Relaxed structures: KSbF6

Hydrostatic pressure was applied to KSbF6. The atoms and the lattice relaxed at each pressure.

KSbF6 (P42/mcm), relaxed in PBEsol+D3(BJ) (Quantum ESPRESSO):
{"group": "P4_2/mcm", "cell": {"a": 5.197, "c": 9.657}, "sites": [["F", "4j", 0.2608, 0.2608, 0.5], ["F", "8o", 0.1846, 0.1846, 0.1386], ["K", "2d", 0.5, 0.5, 0.25], ["Sb", "2a", 0, 0, 0]]}

KSbF6 (P42/mcm), relaxed in WC (SIESTA):
{"group": "P4_2/mcm", "cell": {"a": 5.32, "c": 9.953}, "sites": [["F", "4j", 0.2582, 0.2582, 0.5], ["F", "8o", 0.1827, 0.1827, 0.1369], ["K", "2d", 0.5, 0.5, 0.25], ["Sb", "2a", 0, 0, 0]]}

KSbF6 (P42/mcm), at 2.5 GPa, relaxed in PBEsol (VASP):
{"group": "P4_2/mcm", "cell": {"a": 5.12, "c": 9.393}, "sites": [["F", "4j", 0.2641, 0.2641, 0.5], ["F", "8o", 0.1864, 0.1864, 0.1417], ["K", "2d", 0.5, 0.5, 0.25], ["Sb", "2a", 0, 0, 0]]}

KSbF6 (P42/mcm), at 2.5 GPa, relaxed in WC (SIESTA):
{"group": "P4_2/mcm", "cell": {"a": 5.181, "c": 9.43}, "sites": [["F", "4j", 0.265, 0.265, 0.5], ["F", "8o", 0.1867, 0.1867, 0.1435], ["K", "2d", 0.5, 0.5, 0.25], ["Sb", "2a", 0, 0, 0]]}

KSbF6 (P42/mcm), at 5 GPa, relaxed in PBEsol (VASP):
{"group": "P4_2/mcm", "cell": {"a": 5.047, "c": 9.119}, "sites": [["F", "4j", 0.2678, 0.2678, 0.5], ["F", "8o", 0.1886, 0.1886, 0.1452], ["K", "2d", 0.5, 0.5, 0.25], ["Sb", "2a", 0, 0, 0]]}

KSbF6 (P42/mcm), at 5 GPa, relaxed in WC (SIESTA):
{"group": "P4_2/mcm", "cell": {"a": 5.103, "c": 9.138}, "sites": [["F", "4j", 0.2689, 0.2689, 0.5], ["F", "8o", 0.1892, 0.1892, 0.1472], ["K", "2d", 0.5, 0.5, 0.25], ["Sb", "2a", 0, 0, 0]]}

KSbF6 (P42/mcm), at 10 GPa, relaxed in PBEsol (VASP):
{"group": "P4_2/mcm", "cell": {"a": 4.953, "c": 8.749}, "sites": [["F", "4j", 0.2725, 0.2725, 0.5], ["F", "8o", 0.1915, 0.1915, 0.1499], ["K", "2d", 0.5, 0.5, 0.25], ["Sb", "2a", 0, 0, 0]]}

KSbF6 (P42/mcm), at 10 GPa, relaxed in PBEsol+D3(BJ) (Quantum ESPRESSO):
{"group": "P4_2/mcm", "cell": {"a": 4.934, "c": 8.663}, "sites": [["F", "4j", 0.274, 0.274, 0.5], ["F", "8o", 0.1925, 0.1925, 0.1511], ["K", "2d", 0.5, 0.5, 0.25], ["Sb", "2a", 0, 0, 0]]}

KSbF6 (P42/mcm), at 10 GPa, relaxed in WC (SIESTA):
{"group": "P4_2/mcm", "cell": {"a": 5.016, "c": 8.686}, "sites": [["F", "4j", 0.2731, 0.2731, 0.5], ["F", "8o", 0.1924, 0.1924, 0.1526], ["K", "2d", 0.5, 0.5, 0.25], ["Sb", "2a", 0, 0, 0]]}
